Orthorhombic V4Fe4CO from first principles

This crystal was derived from Mn4Fe4CO (Pmmm; itself made from Mn4N by substitution) by replacing Mn by V.

The geometry is from PBEsol (VASP, 520 eV cutoff) under symmetry constraints.

Computing times, on virtual CPUs of a shared server
Method | k-points | One run
PBEsol (VASP) | 9×9×5 | 7.8 min on 16 CPUs
One run is the wall time to compute the 10-atom cell from scratch, at fixed geometry with those k-points, plus any analysis of its bands, orbitals and charges, which differs between methods.

A machine-learned potential finds that this structure, once disturbed, distorts and gains at least 16 meV per atom.

data_V4Fe4CO
_symmetry_space_group_name_H-M 'Pmmm'
_symmetry_Int_Tables_number 47
_cell_length_a 3.71
_cell_length_b 3.816
_cell_length_c 7.739
_cell_angle_alpha 90
_cell_angle_beta 90
_cell_angle_gamma 90
loop_
_atom_site_label
_atom_site_fract_x
_atom_site_fract_y
_atom_site_fract_z
C1 0.5 0.5 0
O1 0.5 0.5 0.5
V1 0.5 0 0
V2 0.5 0.5 0.2507
V3 0 0.5 0.5
Fe1 0 0 0.2477
Fe2 0 0.5 0
Fe3 0.5 0 0.5

The spins were started parallel, and another order may lie lower. The machine-learned potential MACE-MPA-0 has no result, as its cell changes shape by over a third as it relaxes.